Relaxed structures: MgGeO3

Films of MgGeO3 with (100) faces were cut to different thicknesses. Each has the bulk's composition, and bare surfaces. Indices refer to the conventional cell of the ordered crystal (C2/m). The in-plane lattice was held at the bulk's, and all atoms relaxed.

The (100) surface of MgGeO3 (C2/m), 6.2 Å film, relaxed in PBEsol (VASP):
10
Lattice="3.037 0 0 0 5.7957 0 0 0 18.8299" pbc="T T F"
O 1.518 1.665 6.392
Ge 0 1.485 7.327
O 0 5.679 8.038
O 0 2.923 8.397
Mg 1.518 4.415 8.398
Mg 0 2.679 10.432
O 1.518 4.171 10.433
O 1.518 1.414 10.792
Ge 1.518 5.609 11.502
O 0 5.429 12.438

The (100) surface of MgGeO3 (C2/m), 12.4 Å film, relaxed in PBEsol (VASP):
20
Lattice="3.037 0 0 0 5.7957 0 0 0 25.0091" pbc="T T F"
O 1.518 1.688 6.414
Ge 0 1.494 7.349
O 0 5.67 8.015
Mg 1.518 4.398 8.339
O 0 2.941 8.406
O 1.518 4.209 10.399
Mg 0 2.726 10.481
O 1.518 1.408 10.573
Ge 1.518 5.676 11.362
O 0 5.589 12.366
O 0 2.803 12.643
Ge 1.518 2.716 13.648
O 1.518 1.189 14.436
Mg 0 5.666 14.528
O 1.518 4.182 14.61
O 0 5.451 16.604
Mg 1.518 3.994 16.67
O 0 2.722 16.994
Ge 0 1.102 17.66
O 1.518 0.908 18.595

The (100) surface of MgGeO3 (C2/m), 18.5 Å film, relaxed in PBEsol (VASP):
30
Lattice="3.037 0 0 0 5.7957 0 0 0 31.1883" pbc="T T F"
O 1.518 1.702 6.408
Ge 0 1.509 7.343
O 0 5.684 8.008
Mg 1.518 4.41 8.327
O 0 2.956 8.398
O 1.518 4.226 10.387
Mg 0 2.747 10.479
O 1.518 1.429 10.56
Ge 1.518 5.696 11.342
O 0 5.604 12.343
O 0 2.818 12.655
Ge 1.518 2.729 13.664
O 1.518 1.184 14.42
Mg 0 5.66 14.479
O 1.518 4.206 14.609
O 0 5.483 16.579
Mg 1.518 4.029 16.71
O 0 2.71 16.768
Ge 0 1.165 17.524
O 1.518 1.076 18.533
O 1.518 4.086 18.845
Ge 0 3.994 19.846
O 0 2.465 20.628
Mg 1.518 1.147 20.709
O 0 5.464 20.802
O 1.518 0.938 22.791
Mg 0 5.28 22.861
O 1.518 4.006 23.18
Ge 1.518 2.385 23.845
O 0 2.192 24.78
